Relaxed structures: Ti6AlSn

In Ti6AlSn, a fraction x of the Sn atoms was replaced by Pb. Every composition used one cell of 16 atoms with 2 of these sites, and the atoms and the lattice relaxed.

Ti6AlSn (P-3m1), relaxed in r2SCAN:
{"group": "P-3m1", "cell": {"a": 5.825, "c": 9.381}, "sites": [["Al", "2d", "1/3", "2/3", 0.6234], ["Sn", "2d", "1/3", "2/3", 0.1241], ["Ti", "6i", 0.1673, 0.3345, 0.8691], ["Ti", "6i", 0.1683, 0.3366, 0.3787]]}

Ti6AlSn (P-3m1), relaxed in PBEsol:
{"group": "P-3m1", "cell": {"a": 5.772, "c": 9.309}, "sites": [["Al", "2d", "1/3", "2/3", 0.6234], ["Sn", "2d", "1/3", "2/3", 0.1242], ["Ti", "6i", 0.1667, 0.3334, 0.8695], ["Ti", "6i", 0.1676, 0.3353, 0.3785]]}

Ti6AlSn (P-3m1), relaxed in HSE06:
{"group": "P-3m1", "cell": {"a": 5.805, "c": 9.352}, "sites": [["Al", "2d", "1/3", "2/3", 0.623], ["Sn", "2d", "1/3", "2/3", 0.1235], ["Ti", "6i", 0.168, 0.3361, 0.8681], ["Ti", "6i", 0.1688, 0.3376, 0.378]]}

Ti12Al2SnPb (P3m1), relaxed in PBEsol:
{"group": "P3m1", "cell": {"a": 5.784, "c": 9.346}, "sites": [["Al", "1b", "1/3", "2/3", 0.8734], ["Al", "1c", "2/3", "1/3", 0.6268], ["Pb", "1b", "1/3", "2/3", 0.3732], ["Sn", "1c", "2/3", "1/3", 0.1264], ["Ti", "3d", 0.1654, 0.3308, 0.1167], ["Ti", "3d", 0.1668, 0.3335, 0.6306], ["Ti", "3d", 0.3329, 0.1665, 0.3812], ["Ti", "3d", 0.3353, 0.1676, 0.8716]]}

Ti12Al2SnPb (P3m1), relaxed in HSE06:
{"group": "P3m1", "cell": {"a": 5.817, "c": 9.391}, "sites": [["Al", "1b", "1/3", "2/3", 0.8728], ["Al", "1c", "2/3", "1/3", 0.6274], ["Pb", "1b", "1/3", "2/3", 0.372], ["Sn", "1c", "2/3", "1/3", 0.1273], ["Ti", "3d", 0.1671, 0.3342, 0.115], ["Ti", "3d", 0.1682, 0.3364, 0.6298], ["Ti", "3d", 0.3362, 0.1681, 0.3832], ["Ti", "3d", 0.3379, 0.169, 0.8722]]}

Ti6AlPb (P-3m1), relaxed in PBEsol:
{"group": "P-3m1", "cell": {"a": 5.802, "c": 9.37}, "sites": [["Al", "2d", "1/3", "2/3", 0.6229], ["Pb", "2d", "1/3", "2/3", 0.1221], ["Ti", "6i", 0.1653, 0.3306, 0.8656], ["Ti", "6i", 0.167, 0.3339, 0.3804]]}

Ti6AlPb (P-3m1), relaxed in HSE06:
{"group": "P-3m1", "cell": {"a": 5.829, "c": 9.432}, "sites": [["Al", "2d", "1/3", "2/3", 0.6222], ["Pb", "2d", "1/3", "2/3", 0.1202], ["Ti", "6i", 0.167, 0.3339, 0.8629], ["Ti", "6i", 0.1686, 0.3371, 0.3797]]}
